Computed properties of TiCoNi2Al2 (Amm2)

The starting structure is that of NiAl (Pm-3m), with 1/3 of the Ni replaced by Co and 1/3 of the Al replaced by Ti in one ordered arrangement.

Structure relaxed by PBEsol in the program VASP. Relaxed separately: the machine-learned potential SevenNet-l3i5.

Computing times, on virtual CPUs of a shared server
Method | k-points | One run
PBEsol (VASP) | 13×9×9 | 3.3 min on 1 CPU
SevenNet-l3i5 | n/a | under 1 s on 1 CPU
One run is the wall time to compute the 6-atom cell from scratch, at fixed geometry with those k-points, plus any analysis of its bands, orbitals and charges, which differs between methods.

The density of states is a broadened average over interpolated bands, and can be 20% or more from the value at the Fermi level itself. The properties listed below are for a state with no moment on Co or Ni.

The crystal is orthorhombic (Amm2). Its primitive cell in POSCAR format:
TiCoNi2Al2
1.0
2.8388 0 0
0 2.0765 6.1426
0 -2.0765 6.1426
Al Ti Co Ni
2 1 1 2
Direct
0.5 0.5012 0.5012
0.5 0.1657 0.1657
0.5 0.8375 0.8375
0 0.9949 0.9949
0 0.3345 0.3345
0 0.6662 0.6662

At 0 K, SevenNet-l3i5 finds no imaginary vibration in a supercell of 12 atoms.

Property | PBEsol | SevenNet-l3i5
Formation energy (eV/atom) | −0.570 | −0.614
Volume per atom (Å³) | 12.07 | 12.29
Bulk modulus (GPa) | n/a | 158
Density of states at E_F (states/eV per atom) | 0.64 | n/a

It has no band gap in PBEsol, and the states at the Fermi level are mainly Ni d, Co d and Ti d. The force field EAM disagrees on the volume per atom, giving 13.69 Å³.